Relaxed structures: YN

In YN, a fraction x of the N atoms was replaced by As. Every composition used one cell of 8 atoms with 4 of these sites, and the atoms and the lattice relaxed.

YN (Fm-3m), relaxed in optB86b-vdW (VASP):
{"group": "Fm-3m", "cell": {"a": 4.879}, "sites": [["N", "4b", 0, 0, 0.5], ["Y", "4a", 0, 0, 0]]}

YN (Fm-3m), relaxed in vdW-DF2 (VASP):
{"group": "Fm-3m", "cell": {"a": 4.983}, "sites": [["N", "4b", 0, 0, 0.5], ["Y", "4a", 0, 0, 0]]}

YN (Fm-3m), relaxed in HSE12 (our DFT code):
{"group": "Fm-3m", "cell": {"a": 4.877}, "sites": [["N", "4b", 0, 0, 0.5], ["Y", "4a", 0, 0, 0]]}

Y4AsN3 (Pm-3m), unstable to distortion according to a learned potential, relaxed in PBEsol (our DFT code):
{"group": "Pm-3m", "cell": {"a": 5.131}, "sites": [["As", "1b", 0.5, 0.5, 0.5], ["N", "3d", 0, 0, 0.5], ["Y", "1a", 0, 0, 0], ["Y", "3c", 0, 0.5, 0.5]]}

Y4AsN3 (Pm-3m), unstable to distortion according to a learned potential, relaxed in optB86b-vdW (VASP):
{"group": "Pm-3m", "cell": {"a": 5.161}, "sites": [["As", "1b", 0.5, 0.5, 0.5], ["N", "3d", 0, 0, 0.5], ["Y", "1a", 0, 0, 0], ["Y", "3c", 0, 0.5, 0.5]]}

Y4AsN3 (Pm-3m), unstable to distortion according to a learned potential, relaxed in vdW-DF2 (VASP):
{"group": "Pm-3m", "cell": {"a": 5.285}, "sites": [["As", "1b", 0.5, 0.5, 0.5], ["N", "3d", 0, 0, 0.5], ["Y", "1a", 0, 0, 0], ["Y", "3c", 0, 0.5, 0.5]]}

Y4AsN3 (Pm-3m), unstable to distortion according to a learned potential, relaxed in HSE06 (our DFT code):
{"group": "Pm-3m", "cell": {"a": 5.18}, "sites": [["As", "1b", 0.5, 0.5, 0.5], ["N", "3d", 0, 0, 0.5], ["Y", "1a", 0, 0, 0], ["Y", "3c", 0, 0.5, 0.5]]}

Y4AsN3 (Pm-3m), unstable to distortion according to a learned potential, relaxed in HSE12 (our DFT code):
{"group": "Pm-3m", "cell": {"a": 5.176}, "sites": [["As", "1b", 0.5, 0.5, 0.5], ["N", "3d", 0, 0, 0.5], ["Y", "1a", 0, 0, 0], ["Y", "3c", 0, 0.5, 0.5]]}

Y2AsN (P4/mmm), relaxed in r2SCAN (our DFT code):
{"group": "P4/mmm", "cell": {"a": 3.832, "c": 5.453}, "sites": [["As", "1b", 0, 0, 0.5], ["N", "1c", 0.5, 0.5, 0], ["Y", "1a", 0, 0, 0], ["Y", "1d", 0.5, 0.5, 0.5]]}

Y2AsN (P4/mmm), relaxed in optB86b-vdW (VASP):
{"group": "P4/mmm", "cell": {"a": 3.813, "c": 5.426}, "sites": [["As", "1b", 0, 0, 0.5], ["N", "1c", 0.5, 0.5, 0], ["Y", "1a", 0, 0, 0], ["Y", "1d", 0.5, 0.5, 0.5]]}

Y2AsN (P4/mmm), relaxed in vdW-DF2 (VASP):
{"group": "P4/mmm", "cell": {"a": 3.915, "c": 5.561}, "sites": [["As", "1b", 0, 0, 0.5], ["N", "1c", 0.5, 0.5, 0], ["Y", "1a", 0, 0, 0], ["Y", "1d", 0.5, 0.5, 0.5]]}

Y2AsN (P4/mmm), relaxed in LAK (VASP):
{"group": "P4/mmm", "cell": {"a": 3.872, "c": 5.505}, "sites": [["As", "1b", 0, 0, 0.5], ["N", "1c", 0.5, 0.5, 0], ["Y", "1a", 0, 0, 0], ["Y", "1d", 0.5, 0.5, 0.5]]}

Y2AsN (P4/mmm), relaxed in HSE06 (VASP):
{"group": "P4/mmm", "cell": {"a": 3.815, "c": 5.449}, "sites": [["As", "1b", 0, 0, 0.5], ["N", "1c", 0.5, 0.5, 0], ["Y", "1a", 0, 0, 0], ["Y", "1d", 0.5, 0.5, 0.5]]}

Y2AsN (P4/mmm), relaxed in LDA (CP2K):
{"group": "P4/mmm", "cell": {"a": 3.748, "c": 5.336}, "sites": [["As", "1b", 0, 0, 0.5], ["N", "1c", 0.5, 0.5, 0], ["Y", "1a", 0, 0, 0], ["Y", "1d", 0.5, 0.5, 0.5]]}

Y4As3N (Pm-3m), unstable to distortion according to a learned potential, relaxed in PBEsol (our DFT code):
{"group": "Pm-3m", "cell": {"a": 5.573}, "sites": [["As", "3c", 0, 0.5, 0.5], ["N", "1a", 0, 0, 0], ["Y", "1b", 0.5, 0.5, 0.5], ["Y", "3d", 0, 0, 0.5]]}

Y4As3N (Pm-3m), unstable to distortion according to a learned potential, relaxed in optB86b-vdW (VASP):
{"group": "Pm-3m", "cell": {"a": 5.611}, "sites": [["As", "3c", 0, 0.5, 0.5], ["N", "1a", 0, 0, 0], ["Y", "1b", 0.5, 0.5, 0.5], ["Y", "3d", 0, 0, 0.5]]}

Y4As3N (Pm-3m), unstable to distortion according to a learned potential, relaxed in vdW-DF2 (VASP):
{"group": "Pm-3m", "cell": {"a": 5.767}, "sites": [["As", "3c", 0, 0.5, 0.5], ["N", "1a", 0, 0, 0], ["Y", "1b", 0.5, 0.5, 0.5], ["Y", "3d", 0, 0, 0.5]]}

Y4As3N (Pm-3m), unstable to distortion according to a learned potential, relaxed in HSE06 (our DFT code):
{"group": "Pm-3m", "cell": {"a": 5.628}, "sites": [["As", "3c", 0, 0.5, 0.5], ["N", "1a", 0, 0, 0], ["Y", "1b", 0.5, 0.5, 0.5], ["Y", "3d", 0, 0, 0.5]]}

Y4As3N (Pm-3m), unstable to distortion according to a learned potential, relaxed in HSE12 (our DFT code):
{"group": "Pm-3m", "cell": {"a": 5.626}, "sites": [["As", "3c", 0, 0.5, 0.5], ["N", "1a", 0, 0, 0], ["Y", "1b", 0.5, 0.5, 0.5], ["Y", "3d", 0, 0, 0.5]]}

YAs (Fm-3m), relaxed in vdW-DF2 (VASP):
{"group": "Fm-3m", "cell": {"a": 5.96}, "sites": [["As", "4b", 0, 0, 0.5], ["Y", "4a", 0, 0, 0]]}

YAs (Fm-3m), relaxed in HSE12 (our DFT code):
{"group": "Fm-3m", "cell": {"a": 5.81}, "sites": [["As", "4b", 0, 0, 0.5], ["Y", "4a", 0, 0, 0]]}
